Relaxed structures: AgBC4N4

In AgBC4N4, one B atom in 4 was replaced by Al, Zn or Ga. All runs used one cell of 40 atoms, in which the atoms and the lattice relaxed.

AgBC4N4 (P-43m), relaxed in r2SCAN:
{"group": "P-43m", "cell": {"a": 5.744}, "sites": [["Ag", "1a", 0, 0, 0], ["B", "1b", 0.5, 0.5, 0.5], ["C", "4e", 0.3408, 0.3408, 0.3408], ["N", "4e", 0.2252, 0.2252, 0.2252]]}

AgBC4N4 (P-43m), relaxed in r2SCAN+rVV10:
{"group": "P-43m", "cell": {"a": 5.717}, "sites": [["Ag", "1a", 0, 0, 0], ["B", "1b", 0.5, 0.5, 0.5], ["C", "4e", 0.3403, 0.3403, 0.3403], ["N", "4e", 0.2242, 0.2242, 0.2242]]}

Al substituting for B in AgBC4N4 (P-43m), 1 in 4, relaxed in r2SCAN:
{"group": "I-43m", "cell": {"a": 11.693}, "sites": [["Ag", "8c", 0.235, 0.235, 0.765], ["Al", "2a", 0, 0, 0], ["B", "6b", 0, 0, 0.5], ["C", "8c", 0.0966, 0.0966, 0.0966], ["C", "24g", 0.0771, 0.0771, 0.5805], ["N", "8c", 0.1535, 0.1535, 0.1535], ["N", "24g", 0.1309, 0.1309, 0.6429]]}

Al substituting for B in AgBC4N4 (P-43m), 1 in 4, relaxed in PBEsol:
{"group": "I-43m", "cell": {"a": 11.584}, "sites": [["Ag", "8c", 0.2353, 0.2353, 0.7647], ["Al", "2a", 0, 0, 0], ["B", "6b", 0, 0, 0.5], ["C", "8c", 0.0975, 0.0975, 0.0975], ["C", "24g", 0.0775, 0.0775, 0.5815], ["N", "8c", 0.1553, 0.1553, 0.1553], ["N", "24g", 0.1317, 0.1317, 0.6458]]}

Al substituting for B in AgBC4N4 (P-43m), 1 in 4, relaxed in r2SCAN+rVV10:
{"group": "I-43m", "cell": {"a": 11.638}, "sites": [["Ag", "8c", 0.2347, 0.2347, 0.7653], ["Al", "2a", 0, 0, 0], ["B", "6b", 0, 0, 0.5], ["C", "8c", 0.0969, 0.0969, 0.0969], ["C", "24g", 0.0774, 0.0774, 0.5807], ["N", "8c", 0.1541, 0.1541, 0.1541], ["N", "24g", 0.1313, 0.1313, 0.6436]]}

Zn substituting for B in AgBC4N4 (P-43m), 1 in 4, spin-polarized, relaxed in r2SCAN:
40
Lattice="5.8458 -5.8053 -5.8524 -5.8473 -5.8069 -5.8523 5.8474 5.8053 -5.8509" pbc="T T T"
B 2.919 -2.902 -14.623
B 8.762 -2.901 -14.625
C 3.825 -3.807 -13.69
C 2.013 -1.998 -13.688
N 4.465 -4.445 -12.979
N 1.374 -1.362 -12.974
Ag 5.696 -5.653 -11.551
Ag 0.14 -0.153 -11.555
N 1.095 -4.701 -10.598
N 4.737 -1.082 -10.581
N 4.461 -7.063 -10.318
N 7.119 -4.437 -10.322
N -1.285 -1.353 -10.312
N 1.369 1.264 -10.319
C 1.769 -4.042 -9.927
C 4.063 -1.743 -9.913
C 3.821 -7.773 -9.679
C 7.83 -3.801 -9.68
C -1.996 -1.993 -9.674
C 2.009 1.973 -9.679
Zn 2.917 -2.901 -8.774
B 8.763 -2.899 -8.771
C 2.01 -7.773 -7.867
C -1.997 -3.809 -7.868
C 7.83 -1.997 -7.862
C 3.821 1.97 -7.868
C 4.063 -4.058 -7.635
C 1.773 -1.759 -7.617
N 1.37 -7.064 -7.227
N -1.286 -4.449 -7.23
N 7.12 -1.362 -7.219
N 4.459 1.258 -7.229
N 4.737 -4.717 -6.964
N 1.101 -1.101 -6.943
Ag 0.141 -5.649 -5.988
Ag 5.695 -0.149 -5.99
N 1.376 -4.44 -4.569
N 4.465 -1.356 -4.563
C 2.014 -3.804 -3.855
C 3.824 -1.994 -3.852

Zn substituting for B in AgBC4N4 (P-43m), 1 in 4, spin-polarized, relaxed in PBEsol:
40
Lattice="5.8003 -5.753 -5.7949 -5.7991 -5.7515 -5.7952 5.7988 5.7536 -5.797" pbc="T T T"
B 2.896 -2.873 -14.482
B 8.693 -2.871 -14.483
C 3.801 -3.772 -13.548
C 1.991 -1.972 -13.547
N 4.444 -4.409 -12.826
N 1.348 -1.336 -12.826
Ag 5.649 -5.597 -11.438
Ag 0.14 -0.15 -11.439
N 1.084 -4.68 -10.503
N 4.701 -1.062 -10.5
N 4.438 -6.972 -10.231
N 7.039 -4.413 -10.233
N -1.252 -1.329 -10.233
N 1.349 1.227 -10.231
C 1.762 -4.02 -9.825
C 4.027 -1.727 -9.825
C 3.797 -7.691 -9.589
C 7.76 -3.775 -9.591
C -1.972 -1.968 -9.59
C 1.99 1.947 -9.59
Zn 2.896 -2.874 -8.689
B 8.694 -2.873 -8.687
C 1.992 -7.69 -7.784
C -1.97 -3.772 -7.784
C 7.757 -1.972 -7.784
C 3.795 1.948 -7.785
C 4.036 -4.014 -7.552
C 1.756 -1.736 -7.551
N 1.35 -6.969 -7.144
N -1.247 -4.409 -7.143
N 7.033 -1.335 -7.144
N 4.436 1.228 -7.144
N 4.713 -4.677 -6.878
N 1.078 -1.076 -6.874
Ag 0.139 -5.593 -5.936
Ag 5.645 -0.15 -5.939
N 1.352 -4.417 -4.545
N 4.436 -1.333 -4.549
C 1.994 -3.778 -3.824
C 3.797 -1.972 -3.826

Ga substituting for B in AgBC4N4 (P-43m), 1 in 4, relaxed in r2SCAN:
{"group": "I-43m", "cell": {"a": 11.689}, "sites": [["Ag", "8c", 0.2351, 0.2351, 0.7649], ["B", "6b", 0, 0, 0.5], ["C", "8c", 0.0962, 0.0962, 0.0962], ["C", "24g", 0.0772, 0.0772, 0.5804], ["Ga", "2a", 0, 0, 0], ["N", "8c", 0.1531, 0.1531, 0.1531], ["N", "24g", 0.1311, 0.1311, 0.6427]]}

Ga substituting for B in AgBC4N4 (P-43m), 1 in 4, relaxed in PBEsol:
{"group": "I-43m", "cell": {"a": 11.577}, "sites": [["Ag", "8c", 0.2355, 0.2355, 0.7645], ["B", "6b", 0, 0, 0.5], ["C", "8c", 0.0969, 0.0969, 0.0969], ["C", "24g", 0.0777, 0.0777, 0.5814], ["Ga", "2a", 0, 0, 0], ["N", "8c", 0.1547, 0.1547, 0.1547], ["N", "24g", 0.1321, 0.1321, 0.6454]]}

Ga substituting for B in AgBC4N4 (P-43m), 1 in 4, relaxed in r2SCAN+rVV10:
{"group": "I-43m", "cell": {"a": 11.633}, "sites": [["Ag", "8c", 0.2347, 0.2347, 0.7653], ["B", "6b", 0, 0, 0.5], ["C", "8c", 0.0965, 0.0965, 0.0965], ["C", "24g", 0.0774, 0.0774, 0.5806], ["Ga", "2a", 0, 0, 0], ["N", "8c", 0.1537, 0.1537, 0.1537], ["N", "24g", 0.1316, 0.1316, 0.6433]]}
